Relaxed structures: InGa2AlO6

In InGa2AlO6, every In atom was replaced by Sc, Gd or Lu. Each began in the structure of InGa2AlO6, and the atoms and the lattice relaxed within its symmetry.

GdGa2AlO6 (R3), held on the lattice of InGa2AlO6, spin-polarized, relaxed in PBEsol (VASP):
{"group": "R3", "cell": {"a": 5.069, "c": 13.589}, "sites": [["Al", "3a", 0, 0, 0.3462], ["Ga", "3a", 0, 0, 0.6469], ["Ga", "3a", 0, 0, 0.8565], ["Gd", "3a", 0, 0, 0.1185], ["O", "9b", 0.0361, 0.3502, 0.9259], ["O", "9b", 0.094, 0.7489, 0.418]]}
